Relaxed structures: TiGeO4

In TiGeO4, one Ge atom in 4 was replaced by Al or Ga. All runs used one cell of 24 atoms, in which the atoms and the lattice relaxed.

TiGeO4 (Cmmm), relaxed in r2SCAN+SOC:
{"group": "Cmmm", "cell": {"a": 6.384, "b": 6.42, "c": 2.894}, "sites": [["Ge", "2a", 0, 0, 0], ["O", "4g", 0.2002, 0.5, 0], ["O", "4j", 0, 0.1901, 0.5], ["Ti", "2c", 0, 0.5, 0.5]]}

Al substituting for Ge in TiGeO4 (Cmmm), 1 in 4, relaxed in r2SCAN:
{"group": "Immm", "cell": {"a": 6.385, "b": 6.397, "c": 11.59}, "sites": [["Al", "2a", 0, 0, 0], ["Ge", "2c", 0, 0, 0.5], ["Ge", "4i", 0, 0, 0.2477], ["O", "4e", 0.1998, 0.5, 0.5], ["O", "4f", 0.2014, 0.5, 0], ["O", "8l", 0, 0.1902, 0.3751], ["O", "8l", 0, 0.1923, 0.1262], ["O", "8m", 0.2014, 0.5, 0.2504], ["Ti", "4j", 0, 0.5, 0.1262], ["Ti", "4j", 0, 0.5, 0.3776]]}

Al substituting for Ge in TiGeO4 (Cmmm), 1 in 4, relaxed in PBEsol:
{"group": "Immm", "cell": {"a": 6.4, "b": 6.403, "c": 11.576}, "sites": [["Al", "2a", 0, 0, 0], ["Ge", "2c", 0, 0, 0.5], ["Ge", "4i", 0, 0, 0.2475], ["O", "4e", 0.1992, 0.5, 0.5], ["O", "4f", 0.2003, 0.5, 0], ["O", "8l", 0, 0.1911, 0.375], ["O", "8l", 0, 0.193, 0.1258], ["O", "8m", 0.2003, 0.5, 0.2505], ["Ti", "4j", 0, 0.5, 0.1262], ["Ti", "4j", 0, 0.5, 0.3777]]}

Al substituting for Ge in TiGeO4 (Cmmm), 1 in 4, relaxed in r2SCAN+SOC:
{"group": "Immm", "cell": {"a": 6.385, "b": 6.397, "c": 11.59}, "sites": [["Al", "2a", 0, 0, 0], ["Ge", "2c", 0, 0, 0.5], ["Ge", "4i", 0, 0, 0.2477], ["O", "4e", 0.1998, 0.5, 0.5], ["O", "4f", 0.2014, 0.5, 0], ["O", "8l", 0, 0.1902, 0.3751], ["O", "8l", 0, 0.1923, 0.1262], ["O", "8m", 0.2014, 0.5, 0.2504], ["Ti", "4j", 0, 0.5, 0.1262], ["Ti", "4j", 0, 0.5, 0.3776]]}

Ga substituting for Ge in TiGeO4 (Cmmm), 1 in 4, relaxed in r2SCAN:
{"group": "Immm", "cell": {"a": 6.414, "b": 6.419, "c": 11.653}, "sites": [["Ga", "2a", 0, 0, 0], ["Ge", "2c", 0, 0, 0.5], ["Ge", "4i", 0, 0, 0.25], ["O", "4e", 0.1949, 0.5, 0.5], ["O", "4f", 0.2002, 0.5, 0], ["O", "8l", 0, 0.1897, 0.3759], ["O", "8l", 0, 0.1952, 0.1313], ["O", "8m", 0.2014, 0.5, 0.2506], ["Ti", "4j", 0, 0.5, 0.1263], ["Ti", "4j", 0, 0.5, 0.3772]]}

Ga substituting for Ge in TiGeO4 (Cmmm), 1 in 4, relaxed in PBEsol:
{"group": "Immm", "cell": {"a": 6.426, "b": 6.429, "c": 11.637}, "sites": [["Ga", "2a", 0, 0, 0], ["Ge", "2c", 0, 0, 0.5], ["Ge", "4i", 0, 0, 0.2498], ["O", "4g", 0, 0.3058, 0], ["O", "4h", 0, 0.3008, 0.5], ["O", "8l", 0, 0.2998, 0.2493], ["O", "8m", 0.1906, 0, 0.3758], ["O", "8m", 0.1959, 0, 0.1309], ["Ti", "4j", 0, 0.5, 0.1228], ["Ti", "4j", 0, 0.5, 0.3738]]}

Ga substituting for Ge in TiGeO4 (Cmmm), 1 in 4, relaxed in r2SCAN+SOC:
{"group": "Immm", "cell": {"a": 6.413, "b": 6.418, "c": 11.653}, "sites": [["Ga", "2a", 0, 0, 0], ["Ge", "2c", 0, 0, 0.5], ["Ge", "4i", 0, 0, 0.25], ["O", "4e", 0.195, 0.5, 0.5], ["O", "4f", 0.2002, 0.5, 0], ["O", "8l", 0, 0.1897, 0.3759], ["O", "8l", 0, 0.1952, 0.1313], ["O", "8m", 0.2014, 0.5, 0.2506], ["Ti", "4j", 0, 0.5, 0.1263], ["Ti", "4j", 0, 0.5, 0.3772]]}
